Hexagonal Pt6SnSi2 from first principles

Pt6SnSi2 was modelled from Pt6GeSi2 (P-62m; itself made from Pt2Si by substitution) by replacing Ge by Sn.

VASP relaxed the cell in PBEsol, with PBE PAW potentials (Si, Sn_d, Pt), a 500 eV cutoff, Gaussian smearing of 0.1 eV. A copy was also relaxed with the machine-learned potential PET-OMAD-S.

Computing times, on virtual CPUs of a shared server
Method | k-points | One run
PBEsol (VASP) | 5×5×9 | 1.8 min on 1 CPU
PET-OMAD-S | n/a | under 1 s on 1 CPU
One run is the wall time to compute the 9-atom cell from scratch, at fixed geometry with those k-points, plus any analysis of its bands, orbitals and charges, which differs between methods.

A machine-learned potential finds that this structure, once disturbed, distorts and gains at least 26 meV per atom. The density of states is a broadened average over interpolated bands, and can be 20% or more from the value at the Fermi level itself.

data_Pt6SnSi2
_symmetry_space_group_name_H-M 'P-62m'
_symmetry_Int_Tables_number 189
_cell_length_a 6.846
_cell_length_b 6.846
_cell_length_c 3.434
_cell_angle_alpha 90
_cell_angle_beta 90
_cell_angle_gamma 120
loop_
_atom_site_label
_atom_site_fract_x
_atom_site_fract_y
_atom_site_fract_z
Si1 0.3333 0.6667 0
Sn1 0 0 0.5
Pt1 0 0.6193 0.5
Pt2 0 0.309 0

Property | Method and value
Formation energy (eV/atom) | PBEsol gives −0.495, PET-OMAD-S gives −0.499
Volume per atom (Å³) | PBEsol gives 15.49, PET-OMAD-S gives 15.44
Density of states at E_F (states/eV per atom) | PBEsol gives 0.21

It has no band gap in PBEsol, and the states at the Fermi level are mainly Pt d.

At 0 K, PET-OMAD-S finds it unstable against strain.